Tetragonal LuPtCd2 from first principles

LuPtCd2 was modelled from LuPtIn2 (P4/mmm; itself made from LuIn3 by substitution) by replacing In by Cd.

How was it computed?
PBEsol: plane-wave DFT (GPAW), gave the structure
PET-OMat-S: machine-learned potential, relaxed for itself

Computing times, on virtual CPUs of a shared server
Method | k-points | One run
PBEsol (GPAW) | 10×10×9 | 2.2 min on 2 CPUs
PET-OMat-S | n/a | under 1 s on 1 CPU
One run is the wall time to compute the 4-atom cell from scratch, at fixed geometry with those k-points, plus any analysis of its bands, orbitals and charges, which differs between methods.

A machine-learned potential finds that this structure, once disturbed, distorts and gains at least 54 meV per atom. The density of states is a broadened average over interpolated bands, and can be 20% or more from the value at the Fermi level itself. The Fermi velocity is from interpolated bands, which at times puts it 10 to 20% too low.

Where are the atoms?
The crystal is tetragonal (P4/mmm). Its primitive cell in extended XYZ format, in Å:
4
Lattice="4.058 0 0 0 4.058 0 0 0 4.7769" pbc="T T T"
Cd 0 2.029 2.388
Cd 2.029 0 2.388
Lu 0 0 0
Pt 2.029 2.029 0

What does the calculation predict?
Property | PBEsol | PET-OMat-S
Formation energy (eV/atom) | −0.484 | −0.504
Volume per atom (Å³) | 19.67 | 20.88
Density of states at E_F (states/eV per atom) | 0.48 | n/a
Mean Fermi velocity (10⁵ m/s) | 6.5 | n/a

It has no band gap in PBEsol.

What is known of its stability?
At 0 K, PET-OMat-S finds almost no stiffness against one strain.